Relaxed structures from a DFT study of interstitial H in AlF3 (R-3c)

They can include metastable forms and reference structures, such as a clean host or a free molecule. Learned potentials proposed many of the starting structures, and made any amorphous part.

A periodic cell (Al16F48H, charge +1), relaxed in r2SCAN:
65
Lattice="-4.884 -8.4593 0 -9.768 0 0 -4.884 -2.8198 -8.323" pbc="T T T"
Al -14.649 -11.267 -8.32
F -9.288 -9.795 -7.36
F -14.243 -9.852 -7.285
F -16.099 -8.069 -7.257
F -11.163 -8.097 -7.289
F -13.627 -7.393 -7.272
F -8.736 -7.266 -7.288
F -11.803 -5.624 -7.289
F -6.873 -5.55 -7.323
F -8.716 -3.851 -7.256
F -13.65 -3.833 -7.262
F -11.186 -3.157 -7.273
F -6.262 -2.932 -7.046
Al -9.692 -8.363 -6.315
H -10.979 -10.556 -6.217
Al -14.662 -8.446 -6.242
Al -7.391 -4.299 -6.166
Al -12.2 -4.225 -6.232
F -10.824 -9.749 -5.437
F -15.672 -9.516 -5.199
F -13.207 -8.842 -5.214
F -8.373 -8.817 -5.221
F -10.216 -7.122 -5.152
F -15.057 -7.048 -5.185
F -8.356 -5.393 -5.189
F -13.234 -5.278 -5.203
F -10.764 -4.603 -5.215
F -5.929 -4.576 -5.182
F -12.618 -2.817 -5.192
F -7.805 -2.869 -5.115
Al -7.329 -9.864 -4.154
Al -9.788 -5.65 -4.13
Al -14.645 -5.641 -4.144
Al -7.435 -1.425 -4.08
F -11.751 -8.443 -3.202
F -3.906 -1.733 -3.151
F -6.925 -8.446 -3.125
F -13.629 -6.706 -3.108
F -8.778 -6.699 -3.082
F -6.307 -5.983 -3.099
F -11.216 -5.94 -3.113
F -9.351 -4.201 -3.137
F -4.482 -4.213 -3.128
F -11.223 -2.462 -3.082
F -6.329 -2.44 -3.131
F -8.83 -1.688 -3.054
Al -12.183 -7.031 -2.095
Al -7.329 -7.045 -2.07
Al -9.8 -2.821 -2.052
Al -4.88 -2.805 -2.082
F -13.158 -8.161 -1.094
F -10.759 -7.392 -1.067
F -5.902 -3.868 -1.052
F -3.428 -3.15 -1.072
F -8.308 -8.116 -1.004
F -5.886 -7.411 -1.018
F -12.627 -5.648 -1.013
F -7.727 -5.637 -1.022
F -10.759 -3.918 -1.038
F -8.349 -3.145 -1.043
F -5.284 -1.406 -1.026
F -10.232 -1.412 -0.946
Al -14.555 -8.429 -0.061
Al -12.187 -4.199 -0.021
Al -7.332 -4.21 -0.006

A periodic cell (Al16F48H, charge +1), relaxed in HSE06:
65
Lattice="-4.884 -8.4593 0 -9.768 0 0 -4.884 -2.8198 -8.323" pbc="T T T"
F -13.603 -3.978 -7.367
F -14.257 -9.883 -7.268
F -11.13 -8.188 -7.324
F -16.053 -8.102 -7.286
F -8.739 -7.456 -7.259
F -13.586 -7.414 -7.256
F -11.705 -5.726 -7.281
F -6.922 -5.649 -7.28
F -8.731 -3.873 -7.288
F -11.194 -3.216 -7.288
F -6.254 -3.191 -7.265
F -9.172 -10.034 -7.037
Al -12.168 -4.345 -6.315
Al -14.638 -8.459 -6.24
Al -9.792 -8.368 -6.166
Al -7.325 -4.239 -6.234
H -13.42 -2.134 -6.216
F -12.803 -2.665 -5.446
F -15.714 -9.511 -5.211
F -10.77 -9.483 -5.183
F -13.234 -8.827 -5.185
F -15.044 -7.052 -5.191
F -10.248 -6.979 -5.198
F -8.377 -5.283 -5.216
F -13.223 -5.248 -5.219
F -5.908 -4.597 -5.19
F -10.836 -4.514 -5.152
F -7.707 -2.816 -5.205
F -8.354 -8.723 -5.109
Al -14.647 -5.641 -4.152
Al -7.289 -9.767 -4.079
Al -9.767 -5.615 -4.133
Al -7.329 -1.414 -4.146
F -11.201 -2.513 -3.205
F -11.808 -8.461 -3.105
F -13.613 -6.687 -3.125
F -8.725 -6.708 -3.137
F -11.173 -5.976 -3.086
F -6.284 -5.981 -3.08
F -9.315 -4.235 -3.115
F -4.447 -4.218 -3.141
F -6.287 -2.46 -3.126
F -8.753 -1.773 -3.11
F -3.828 -1.771 -3.13
F -6.828 -8.436 -3.044
Al -12.203 -7.047 -2.072
Al -9.765 -2.851 -2.098
Al -4.876 -2.832 -2.079
Al -7.313 -7.023 -2.05
F -10.795 -3.891 -1.069
F -5.904 -3.908 -1.068
F -10.243 -1.434 -1.103
F -13.249 -8.103 -1.019
F -8.325 -8.105 -1.041
F -10.792 -7.419 -1.024
F -12.627 -5.658 -1.014
F -7.771 -5.643 -1.035
F -8.351 -3.171 -1.014
F -3.467 -3.191 -1.026
F -5.272 -1.419 -1.045
F -5.879 -7.358 -0.943
Al -9.787 -0.098 -0.061
Al -7.311 -4.267 -0.019
Al -12.2 -4.237 0.001
Al -4.866 -0.006 -0.005

A periodic cell (Al16F48H, net moment 1 μB), relaxed in HSE06:
65
Lattice="-4.884 -8.4593 0 -9.768 0 0 -4.884 -2.8198 -8.323" pbc="T T T"
Al -14.637 -11.263 -8.321
Al -9.753 -11.262 -8.303
Al -17.077 -7.033 -8.321
Al -12.194 -7.032 -8.321
F -14.225 -9.858 -7.273
F -9.351 -9.842 -7.276
F -16.061 -8.094 -7.28
F -11.166 -8.078 -7.293
F -13.618 -7.383 -7.275
F -8.728 -7.376 -7.272
F -11.783 -5.626 -7.279
F -6.91 -5.621 -7.291
F -13.61 -3.857 -7.267
F -8.747 -3.869 -7.278
F -11.178 -3.161 -7.292
F -6.3 -3.163 -7.27
Al -14.635 -8.443 -6.24
Al -9.751 -8.425 -6.239
Al -12.179 -4.222 -6.238
Al -7.328 -4.221 -6.239
F -15.644 -9.489 -5.188
F -10.822 -9.42 -5.201
F -13.227 -8.79 -5.185
F -8.334 -8.805 -5.192
F -15.043 -7.046 -5.189
F -10.155 -7.023 -5.194
F -13.215 -5.264 -5.192
F -8.34 -5.278 -5.197
F -5.938 -4.652 -5.193
F -10.756 -4.577 -5.203
F -12.497 -2.805 -5.188
F -7.716 -2.804 -5.193
H -4.861 -2.807 -5.189
Al -17.061 -9.842 -4.147
Al -12.209 -9.846 -4.149
Al -14.636 -5.641 -4.147
Al -9.753 -5.623 -4.145
F -11.792 -8.445 -3.097
F -6.899 -8.433 -3.111
F -13.62 -6.693 -3.109
F -8.738 -6.682 -3.105
F -11.184 -5.972 -3.113
F -6.288 -5.981 -3.094
F -9.344 -4.211 -3.11
F -4.466 -4.223 -3.114
F -11.17 -2.435 -3.093
F -6.293 -2.441 -3.12
F -8.739 -1.742 -3.106
F -3.836 -1.746 -3.109
Al -12.195 -7.033 -2.066
Al -7.311 -7.032 -2.063
Al -9.752 -2.802 -2.065
Al -4.867 -2.803 -2.082
F -13.21 -8.088 -1.02
F -8.323 -8.097 -1.029
F -10.763 -7.374 -1.033
F -5.889 -7.389 -1.022
F -12.608 -5.623 -1.032
F -7.728 -5.624 -1.03
F -10.765 -3.869 -1.032
F -5.891 -3.857 -1.046
F -8.325 -3.151 -1.031
F -3.446 -3.16 -1.038
F -10.154 -1.395 -1.017
F -5.275 -1.39 -1.045

A periodic cell (Al16F48H, charge -1), relaxed in HSE06:
65
Lattice="-4.884 -8.4593 0 -9.768 0 0 -4.884 -2.8198 -8.323" pbc="T T T"
Al -12.18 -7.098 -8.294
Al -7.357 -7.064 -8.321
Al -14.636 -2.825 -8.297
Al -9.772 -2.839 -8.308
F -9.311 -9.84 -7.366
F -16.039 -8.117 -7.36
F -14.239 -9.894 -7.271
F -11.099 -8.046 -7.293
F -8.767 -7.418 -7.327
F -11.832 -5.623 -7.33
F -6.918 -5.649 -7.278
F -8.752 -3.906 -7.273
F -11.189 -3.183 -7.266
F -6.305 -3.174 -7.252
F -13.597 -7.455 -7.225
F -13.627 -3.85 -7.222
Al -14.698 -8.478 -6.234
Al -12.189 -4.27 -6.221
Al -7.329 -4.248 -6.226
Al -9.549 -8.554 -6.072
F -11.037 -9.454 -5.353
F -15.742 -9.563 -5.281
F -10.736 -4.712 -5.265
F -7.902 -8.095 -5.224
F -15.09 -7.044 -5.213
F -13.226 -5.354 -5.209
F -8.318 -5.318 -5.174
F -5.897 -4.583 -5.191
F -7.788 -2.864 -5.173
H -8.991 -9.849 -5.126
F -13.38 -8.84 -5.096
F -10.161 -7.137 -5.109
F -12.467 -2.977 -5.082
Al -7.506 -9.733 -4.304
Al -14.655 -5.656 -4.159
Al -7.363 -1.416 -4.172
Al -9.751 -5.69 -4.148
F -6.246 -2.434 -3.192
F -11.8 -8.464 -3.126
F -6.91 -8.474 -3.072
F -13.646 -6.718 -3.116
F -11.204 -6.006 -3.115
F -6.302 -5.997 -3.101
F -9.403 -4.239 -3.144
F -4.464 -4.233 -3.133
F -11.162 -2.369 -3.127
F -8.762 -6.686 -3.038
F -8.691 -1.797 -3.04
F -3.807 -1.724 -2.966
Al -12.213 -7.07 -2.08
Al -7.311 -7.084 -2.061
Al -9.816 -2.822 -2.092
Al -4.883 -2.814 -2.086
F -12.631 -5.664 -1.054
F -10.852 -3.878 -1.075
F -5.953 -3.865 -1.112
F -13.212 -8.149 -1.05
F -8.343 -8.135 -1.01
F -10.786 -7.417 -1.033
F -5.886 -7.435 -1.034
F -7.706 -5.695 -0.999
F -8.408 -3.276 -1.019
F -3.502 -3.194 -1.011
F -10.149 -1.438 -0.975
F -5.331 -1.424 -1.013

A periodic cell (Al16F48H, charge +1), relaxed in DD-RSH-CAM:
65
Lattice="-4.884 -8.4593 0 -9.768 0 0 -4.884 -2.8198 -8.323" pbc="T T T"
F -13.542 -3.913 -7.398
F -14.394 -9.884 -7.268
F -11.057 -8.111 -7.34
F -15.985 -7.979 -7.285
F -8.669 -7.576 -7.259
F -13.517 -7.539 -7.254
F -11.824 -5.746 -7.258
F -7.058 -5.645 -7.281
F -8.658 -3.75 -7.29
F -11.127 -3.326 -7.28
F -6.182 -3.299 -7.26
F -9.235 -10.062 -6.986
Al -12.183 -4.344 -6.321
Al -14.64 -8.462 -6.24
Al -9.777 -8.369 -6.164
Al -7.324 -4.237 -6.234
H -13.404 -2.134 -6.223
F -12.747 -2.637 -5.493
F -15.784 -9.404 -5.214
F -10.837 -9.373 -5.191
F -13.307 -8.949 -5.184
F -14.908 -7.056 -5.19
F -10.13 -6.959 -5.222
F -8.447 -5.157 -5.217
F -13.294 -5.126 -5.22
F -5.977 -4.719 -5.189
F -7.568 -2.815 -5.205
F -8.419 -8.793 -5.074
F -10.91 -4.592 -5.137
Al -14.648 -5.644 -4.15
Al -7.3 -9.76 -4.08
Al -9.768 -5.611 -4.136
Al -7.326 -1.414 -4.146
F -8.656 -6.602 -3.152
F -11.134 -2.417 -3.227
F -11.942 -8.46 -3.108
F -13.544 -6.572 -3.125
F -11.108 -6.092 -3.094
F -6.214 -6.103 -3.076
F -9.443 -4.241 -3.104
F -4.584 -4.219 -3.14
F -6.218 -2.345 -3.128
F -8.683 -1.891 -3.113
F -3.763 -1.892 -3.137
F -6.947 -8.449 -3.02
Al -12.2 -7.048 -2.074
Al -9.763 -2.85 -2.098
Al -4.879 -2.832 -2.077
Al -7.315 -7.023 -2.048
F -10.865 -3.767 -1.071
F -5.971 -3.793 -1.062
F -10.123 -1.419 -1.126
F -13.313 -7.982 -1.013
F -8.395 -7.99 -1.038
F -10.859 -7.535 -1.024
F -12.489 -5.655 -1.018
F -7.646 -5.637 -1.046
F -8.421 -3.276 -0.999
F -3.535 -3.306 -1.027
F -5.138 -1.42 -1.042
F -5.947 -7.455 -0.92
Al -9.773 -0.103 -0.058
Al -7.311 -4.272 -0.017
Al -12.2 -4.235 -0.001
Al -4.869 -0.006 -0.005

A periodic cell (Al16F48H, net moment 1 μB), relaxed in DD-RSH-CAM:
65
Lattice="-4.884 -8.4593 0 -9.768 0 0 -4.884 -2.8198 -8.323" pbc="T T T"
Al -19.52 -11.262 -8.313
Al -14.636 -11.263 -8.317
Al -17.079 -7.033 -8.316
Al -12.194 -7.031 -8.317
F -14.363 -9.855 -7.272
F -9.491 -9.848 -7.277
F -15.992 -7.974 -7.276
F -11.101 -7.965 -7.289
F -13.549 -7.505 -7.273
F -8.664 -7.504 -7.27
F -11.926 -5.624 -7.273
F -7.043 -5.621 -7.289
F -13.546 -3.736 -7.271
F -8.668 -3.744 -7.272
F -11.11 -3.28 -7.29
F -6.226 -3.28 -7.275
Al -14.636 -8.443 -6.234
Al -9.755 -8.435 -6.235
Al -12.187 -4.214 -6.235
Al -7.314 -4.221 -6.235
F -15.724 -9.369 -5.189
F -10.869 -9.334 -5.197
F -13.291 -8.919 -5.187
F -8.405 -8.93 -5.192
F -14.896 -7.036 -5.191
F -10.013 -7.03 -5.194
F -13.285 -5.141 -5.191
F -8.405 -5.147 -5.195
F -10.837 -4.698 -5.2
F -5.98 -4.728 -5.192
F -12.406 -2.805 -5.19
F -7.57 -2.803 -5.194
H -4.865 -2.804 -5.191
Al -17.07 -9.852 -4.15
Al -12.199 -9.846 -4.151
Al -14.64 -5.63 -4.15
Al -9.752 -5.624 -4.152
F -11.927 -8.445 -3.098
F -7.042 -8.44 -3.115
F -13.55 -6.564 -3.113
F -8.669 -6.562 -3.108
F -11.112 -6.091 -3.114
F -6.221 -6.096 -3.097
F -9.483 -4.212 -3.114
F -4.603 -4.218 -3.109
F -11.106 -2.323 -3.096
F -6.222 -2.325 -3.115
F -8.666 -1.866 -3.112
F -3.773 -1.871 -3.109
Al -12.194 -7.033 -2.069
Al -7.311 -7.033 -2.069
Al -9.751 -2.803 -2.069
Al -4.869 -2.803 -2.072
F -13.277 -7.97 -1.025
F -8.392 -7.976 -1.029
F -10.832 -7.494 -1.032
F -5.956 -7.505 -1.028
F -12.47 -5.622 -1.033
F -7.587 -5.624 -1.03
F -10.836 -3.749 -1.033
F -5.958 -3.741 -1.038
F -8.395 -3.273 -1.031
F -3.513 -3.277 -1.035
F -10.02 -1.396 -1.024
F -5.138 -1.39 -1.038

A periodic cell (Al16F48H, charge -1), relaxed in DD-RSH-CAM:
65
Lattice="-4.884 -8.4593 0 -9.768 0 0 -4.884 -2.8198 -8.323" pbc="T T T"
Al -12.183 -7.094 -8.291
Al -7.354 -7.067 -8.319
Al -14.641 -2.823 -8.298
Al -9.771 -2.838 -8.312
F -9.47 -9.832 -7.362
F -14.358 -9.889 -7.286
F -15.975 -8 -7.344
F -11.046 -7.931 -7.286
F -8.702 -7.53 -7.326
F -11.98 -5.617 -7.33
F -7.041 -5.648 -7.282
F -8.689 -3.793 -7.272
F -11.124 -3.294 -7.273
F -6.244 -3.285 -7.253
F -13.534 -7.565 -7.216
F -13.567 -3.726 -7.217
Al -14.688 -8.486 -6.231
Al -12.195 -4.257 -6.221
Al -7.33 -4.252 -6.229
Al -9.554 -8.559 -6.067
F -15.776 -9.477 -5.279
F -11.057 -9.325 -5.319
F -10.819 -4.812 -5.26
F -7.934 -8.149 -5.222
F -14.966 -7.062 -5.199
F -13.297 -5.226 -5.206
F -8.396 -5.215 -5.189
F -5.966 -4.703 -5.192
F -7.637 -2.857 -5.18
H -9.021 -9.911 -5.132
F -13.419 -8.965 -5.107
F -10.066 -7.124 -5.11
F -12.341 -2.942 -5.103
Al -7.508 -9.742 -4.311
Al -14.659 -5.66 -4.157
Al -9.762 -5.685 -4.152
Al -7.345 -1.413 -4.17
F -9.531 -4.235 -3.156
F -6.172 -2.321 -3.194
F -11.929 -8.465 -3.115
F -7.045 -8.478 -3.072
F -13.581 -6.609 -3.117
F -8.696 -6.57 -3.052
F -11.14 -6.106 -3.101
F -6.243 -6.106 -3.1
F -4.596 -4.238 -3.132
F -11.087 -2.262 -3.13
F -8.611 -1.921 -3.043
F -3.727 -1.863 -2.979
Al -12.213 -7.068 -2.076
Al -7.317 -7.083 -2.065
Al -9.81 -2.822 -2.095
Al -4.88 -2.819 -2.086
F -10.92 -3.763 -1.076
F -6.026 -3.749 -1.111
F -13.278 -8.035 -1.045
F -8.41 -8.028 -1.019
F -5.956 -7.559 -1.041
F -10.848 -7.523 -1.032
F -12.501 -5.665 -1.047
F -7.576 -5.697 -0.996
F -8.481 -3.401 -1.018
F -3.576 -3.313 -1.005
F -10.01 -1.444 -0.972
F -5.198 -1.422 -1.018

A periodic cell (Al16F48H, charge +1), relaxed in HSE06:
65
Lattice="-4.884 -8.4593 0 -9.768 0 0 -4.884 -2.8198 -8.323" pbc="T T T"
F -9.29 -9.792 -7.367
F -14.261 -9.852 -7.286
F -16.091 -8.058 -7.256
F -11.154 -8.086 -7.287
F -13.618 -7.406 -7.269
F -8.726 -7.274 -7.281
F -11.817 -5.625 -7.288
F -6.881 -5.545 -7.323
F -13.646 -3.82 -7.265
F -8.71 -3.84 -7.258
F -11.184 -3.17 -7.281
F -6.261 -2.926 -7.038
Al -9.689 -8.365 -6.315
H -10.978 -10.555 -6.216
Al -14.66 -8.447 -6.24
Al -7.394 -4.296 -6.166
Al -12.202 -4.224 -6.234
F -10.826 -9.755 -5.445
F -15.674 -9.503 -5.191
F -13.21 -8.854 -5.211
F -8.378 -8.828 -5.22
F -10.208 -7.127 -5.152
F -15.042 -7.048 -5.185
F -8.367 -5.386 -5.197
F -13.243 -5.266 -5.205
F -10.772 -4.613 -5.216
F -5.938 -4.586 -5.184
F -12.6 -2.817 -5.19
F -7.804 -2.873 -5.109
Al -7.327 -9.864 -4.152
Al -9.79 -5.65 -4.133
Al -4.879 -5.64 -4.146
Al -7.433 -1.429 -4.079
F -11.759 -8.444 -3.205
F -6.939 -8.446 -3.125
F -13.625 -6.694 -3.11
F -8.774 -6.688 -3.085
F -11.212 -5.95 -3.116
F -6.305 -5.996 -3.106
F -9.365 -4.203 -3.137
F -4.494 -4.215 -3.126
F -11.215 -2.451 -3.079
F -6.321 -2.429 -3.13
F -3.893 -1.743 -3.142
F -8.817 -1.695 -3.045
Al -12.185 -7.031 -2.098
Al -7.331 -7.045 -2.072
Al -4.877 -2.806 -2.079
Al -9.798 -2.821 -2.05
F -13.172 -8.153 -1.103
F -10.768 -7.403 -1.069
F -3.431 -3.16 -1.069
F -8.321 -8.106 -1.013
F -5.894 -7.423 -1.019
F -12.613 -5.646 -1.014
F -7.715 -5.636 -1.024
F -10.762 -3.908 -1.034
F -5.902 -3.856 -1.045
F -8.354 -3.157 -1.042
F -5.271 -1.406 -1.026
F -10.224 -1.412 -0.943
Al -14.558 -8.427 -0.061
Al -9.767 -8.447 0.001
Al -12.185 -4.198 -0.019
Al -7.33 -4.211 -0.005

A periodic cell (Al16F48H, charge +1), relaxed in DD-RSH-CAM:
65
Lattice="-4.884 -8.4593 0 -9.768 0 0 -4.884 -2.8198 -8.323" pbc="T T T"
F -9.377 -9.789 -7.417
F -14.41 -9.871 -7.296
F -16.018 -7.952 -7.265
F -11.089 -7.99 -7.3
F -13.551 -7.544 -7.284
F -8.653 -7.399 -7.258
F -11.965 -5.639 -7.303
F -6.988 -5.54 -7.349
F -13.59 -3.711 -7.267
F -8.651 -3.737 -7.256
F -11.125 -3.306 -7.298
F -6.215 -2.967 -6.983
Al -14.657 -8.464 -6.251
Al -9.701 -8.406 -6.314
H -6.115 -2.139 -6.273
Al -7.41 -4.313 -6.171
Al -12.205 -4.243 -6.245
F -10.884 -9.729 -5.499
F -15.742 -9.398 -5.201
F -13.278 -8.993 -5.227
F -8.449 -8.974 -5.233
F -14.9 -7.066 -5.194
F -8.443 -5.323 -5.229
F -13.313 -5.16 -5.212
F -10.843 -4.753 -5.232
F -6.007 -4.715 -5.197
F -12.454 -2.836 -5.199
F -10.111 -7.167 -5.141
F -7.714 -2.925 -5.076
Al -14.649 -5.656 -4.158
Al -12.21 -1.421 -4.161
Al -9.796 -5.676 -4.146
Al -7.412 -1.449 -4.105
F -11.872 -8.442 -3.241
F -9.484 -4.21 -3.17
F -7.073 -8.46 -3.136
F -13.559 -6.587 -3.116
F -8.711 -6.588 -3.095
F -11.146 -6.06 -3.11
F -6.243 -6.128 -3.121
F -4.634 -4.234 -3.134
F -11.137 -2.345 -3.093
F -6.25 -2.336 -3.146
F -3.815 -1.887 -3.146
F -8.727 -1.811 -3.035
Al -7.333 -7.063 -2.083
Al -12.181 -7.048 -2.113
Al -9.792 -2.837 -2.064
Al -4.878 -2.825 -2.088
F -13.236 -8.08 -1.141
F -10.834 -7.539 -1.084
F -10.838 -3.817 -1.063
F -5.972 -3.758 -1.054
F -8.42 -3.3 -1.055
F -3.506 -3.304 -1.071
F -8.389 -8.004 -1.021
F -5.953 -7.55 -1.03
F -12.493 -5.679 -1.002
F -7.577 -5.654 -1.04
F -5.138 -1.425 -1.036
F -10.099 -1.439 -0.934
Al -14.55 -8.431 -0.081
Al -12.186 -4.214 -0.023
Al -7.33 -4.232 -0.014
Al -4.884 -0.006 -0.011
